Relaxed structures: SbAl3N2P2

In SbAl3N2P2, every Al atom was replaced by B or Ga. Each began in the structure of SbAl3N2P2, and the atoms and the lattice relaxed within its symmetry.

SbAl3N2P2 (P3m1), unstable to distortion according to a learned potential, relaxed in r2SCAN (VASP):
{"group": "P3m1", "cell": {"a": 3.232, "c": 13.857}, "sites": [["Al", "1a", 0, 0, 0.4734], ["Al", "1c", "2/3", "1/3", 0.2934], ["Al", "1c", "2/3", "1/3", 0.7388], ["N", "1a", 0, 0, 0.3394], ["N", "1a", 0, 0, 0.77], ["P", "1c", "2/3", "1/3", 0.1238], ["P", "1c", "2/3", "1/3", 0.5635], ["Sb", "1a", 0, 0, 0.9394]]}

SbAl3N2P2 (P3m1), unstable to distortion according to a learned potential, relaxed in PBEsol (VASP):
{"group": "P3m1", "cell": {"a": 3.212, "c": 13.84}, "sites": [["Al", "1a", 0, 0, 0.4716], ["Al", "1c", "2/3", "1/3", 0.2906], ["Al", "1c", "2/3", "1/3", 0.7421], ["N", "1a", 0, 0, 0.3369], ["N", "1a", 0, 0, 0.7719], ["P", "1c", "2/3", "1/3", 0.1202], ["P", "1c", "2/3", "1/3", 0.565], ["Sb", "1a", 0, 0, 0.9435]]}

SbB3N2P2 (P3m1), unstable to distortion according to a learned potential, relaxed in PBEsol (VASP):
{"group": "P3m1", "cell": {"a": 2.792, "c": 13.178}, "sites": [["B", "1a", 0, 0, 0.4784], ["B", "1c", "2/3", "1/3", 0.3217], ["B", "1c", "2/3", "1/3", 0.706], ["N", "1a", 0, 0, 0.3608], ["N", "1a", 0, 0, 0.7345], ["P", "1c", "2/3", "1/3", 0.1702], ["P", "1c", "2/3", "1/3", 0.5487], ["Sb", "1a", 0, 0, 0.9214]]}

SbGa3N2P2 (P3m1), unstable to distortion according to a learned potential, relaxed in PBEsol (VASP):
{"group": "P3m1", "cell": {"a": 3.265, "c": 13.946}, "sites": [["Ga", "1a", 0, 0, 0.4751], ["Ga", "1c", "2/3", "1/3", 0.2888], ["Ga", "1c", "2/3", "1/3", 0.7371], ["N", "1a", 0, 0, 0.3391], ["N", "1a", 0, 0, 0.776], ["P", "1c", "2/3", "1/3", 0.1211], ["P", "1c", "2/3", "1/3", 0.5642], ["Sb", "1a", 0, 0, 0.9405]]}

SbGa3N2P2 (P3m1), held on the lattice of SbAl3N2P2, relaxed in r2SCAN (VASP):
{"group": "P3m1", "cell": {"a": 3.231, "c": 13.853}, "sites": [["Ga", "1a", 0, 0, 0.4762], ["Ga", "1c", "2/3", "1/3", 0.289], ["Ga", "1c", "2/3", "1/3", 0.735], ["N", "1a", 0, 0, 0.34], ["N", "1a", 0, 0, 0.776], ["P", "1c", "2/3", "1/3", 0.1223], ["P", "1c", "2/3", "1/3", 0.5643], ["Sb", "1a", 0, 0, 0.9392]]}

SbGa3N2P2 (P3m1), held on the lattice of SbAl3N2P2, relaxed in PBEsol (VASP):
{"group": "P3m1", "cell": {"a": 3.212, "c": 13.838}, "sites": [["Ga", "1a", 0, 0, 0.4743], ["Ga", "1c", "2/3", "1/3", 0.2868], ["Ga", "1c", "2/3", "1/3", 0.7379], ["N", "1a", 0, 0, 0.338], ["N", "1a", 0, 0, 0.7773], ["P", "1c", "2/3", "1/3", 0.1193], ["P", "1c", "2/3", "1/3", 0.5654], ["Sb", "1a", 0, 0, 0.9428]]}
